Relaxed structures: TaMo3Se8

Biaxial strain was applied to TaMo3Se8 in the (0001) plane. Positive strain is tensile. The atoms and the rest of the lattice relaxed, so that the only stress is the imposed one.

TaMo3Se8 (P-6m2), -1.6% biaxial strain in the (0001) plane, relaxed in r2SCAN+D3(BJ) (VASP):
{"group": "P-6m2", "cell": {"a": 3.289, "c": 26.067}, "sites": [["Mo", "1b", 0, 0, 0.5], ["Mo", "2i", "2/3", "1/3", 0.2504], ["Se", "2g", 0, 0, 0.1867], ["Se", "2g", 0, 0, 0.3142], ["Se", "2i", "2/3", "1/3", 0.0658], ["Se", "2i", "2/3", "1/3", 0.4363], ["Ta", "1a", 0, 0, 0]]}

TaMo3Se8 (P-6m2), -1.6% biaxial strain in the (0001) plane, relaxed in rev-vdW-DF2 (VASP):
{"group": "P-6m2", "cell": {"a": 3.289, "c": 26.106}, "sites": [["Mo", "1b", 0, 0, 0.5], ["Mo", "2i", "2/3", "1/3", 0.2503], ["Se", "2g", 0, 0, 0.1859], ["Se", "2g", 0, 0, 0.3148], ["Se", "2i", "2/3", "1/3", 0.0666], ["Se", "2i", "2/3", "1/3", 0.4356], ["Ta", "1a", 0, 0, 0]]}

TaMo3Se8 (P-6m2), -0.8% biaxial strain in the (0001) plane, relaxed in r2SCAN+D3(BJ) (VASP):
{"group": "P-6m2", "cell": {"a": 3.316, "c": 25.983}, "sites": [["Mo", "1b", 0, 0, 0.5], ["Mo", "2i", "2/3", "1/3", 0.2506], ["Se", "2g", 0, 0, 0.187], ["Se", "2g", 0, 0, 0.3142], ["Se", "2i", "2/3", "1/3", 0.0656], ["Se", "2i", "2/3", "1/3", 0.4364], ["Ta", "1a", 0, 0, 0]]}

TaMo3Se8 (P-6m2), -0.8% biaxial strain in the (0001) plane, relaxed in rev-vdW-DF2 (VASP):
{"group": "P-6m2", "cell": {"a": 3.315, "c": 26.01}, "sites": [["Mo", "1b", 0, 0, 0.5], ["Mo", "2i", "2/3", "1/3", 0.2505], ["Se", "2g", 0, 0, 0.1862], ["Se", "2g", 0, 0, 0.3148], ["Se", "2i", "2/3", "1/3", 0.0665], ["Se", "2i", "2/3", "1/3", 0.4357], ["Ta", "1a", 0, 0, 0]]}

TaMo3Se8 (P-6m2), +0.8% biaxial strain in the (0001) plane, relaxed in r2SCAN+D3(BJ) (VASP):
{"group": "P-6m2", "cell": {"a": 3.369, "c": 25.815}, "sites": [["Mo", "1b", 0, 0, 0.5], ["Mo", "2i", "2/3", "1/3", 0.2509], ["Se", "2g", 0, 0, 0.1876], ["Se", "2g", 0, 0, 0.3142], ["Se", "2i", "2/3", "1/3", 0.0653], ["Se", "2i", "2/3", "1/3", 0.4367], ["Ta", "1a", 0, 0, 0]]}

TaMo3Se8 (P-6m2), +0.8% biaxial strain in the (0001) plane, relaxed in rev-vdW-DF2 (VASP):
{"group": "P-6m2", "cell": {"a": 3.369, "c": 25.826}, "sites": [["Mo", "1b", 0, 0, 0.5], ["Mo", "2i", "2/3", "1/3", 0.2508], ["Se", "2g", 0, 0, 0.1868], ["Se", "2g", 0, 0, 0.3149], ["Se", "2i", "2/3", "1/3", 0.0662], ["Se", "2i", "2/3", "1/3", 0.436], ["Ta", "1a", 0, 0, 0]]}

TaMo3Se8 (P-6m2), +1.6% biaxial strain in the (0001) plane, relaxed in r2SCAN+D3(BJ) (VASP):
{"group": "P-6m2", "cell": {"a": 3.396, "c": 25.732}, "sites": [["Mo", "1b", 0, 0, 0.5], ["Mo", "2i", "2/3", "1/3", 0.2511], ["Se", "2g", 0, 0, 0.1878], ["Se", "2g", 0, 0, 0.3142], ["Se", "2i", "2/3", "1/3", 0.0652], ["Se", "2i", "2/3", "1/3", 0.4368], ["Ta", "1a", 0, 0, 0]]}

TaMo3Se8 (P-6m2), +1.6% biaxial strain in the (0001) plane, relaxed in rev-vdW-DF2 (VASP):
{"group": "P-6m2", "cell": {"a": 3.396, "c": 25.738}, "sites": [["Mo", "1b", 0, 0, 0.5], ["Mo", "2i", "2/3", "1/3", 0.251], ["Se", "2g", 0, 0, 0.187], ["Se", "2g", 0, 0, 0.3149], ["Se", "2i", "2/3", "1/3", 0.0661], ["Se", "2i", "2/3", "1/3", 0.4361], ["Ta", "1a", 0, 0, 0]]}

TaMo3Se8 (P-6m2), +1.6% biaxial strain in the (0001) plane, other dimensions held, relaxed in r2SCAN+D3(BJ) (VASP):
{"group": "P-6m2", "cell": {"a": 3.396, "c": 25.9}, "sites": [["Mo", "1b", 0, 0, 0.5], ["Mo", "2i", "2/3", "1/3", 0.251], ["Se", "2g", 0, 0, 0.1881], ["Se", "2g", 0, 0, 0.3138], ["Se", "2i", "2/3", "1/3", 0.0648], ["Se", "2i", "2/3", "1/3", 0.4372], ["Ta", "1a", 0, 0, 0]]}

TaMo3Se8 (P-6m2), +1.6% biaxial strain in the (0001) plane, other dimensions held, relaxed in rev-vdW-DF2 (VASP):
{"group": "P-6m2", "cell": {"a": 3.396, "c": 25.9}, "sites": [["Mo", "1b", 0, 0, 0.5], ["Mo", "2i", "2/3", "1/3", 0.2508], ["Se", "2g", 0, 0, 0.1872], ["Se", "2g", 0, 0, 0.3143], ["Se", "2i", "2/3", "1/3", 0.0657], ["Se", "2i", "2/3", "1/3", 0.4364], ["Ta", "1a", 0, 0, 0]]}
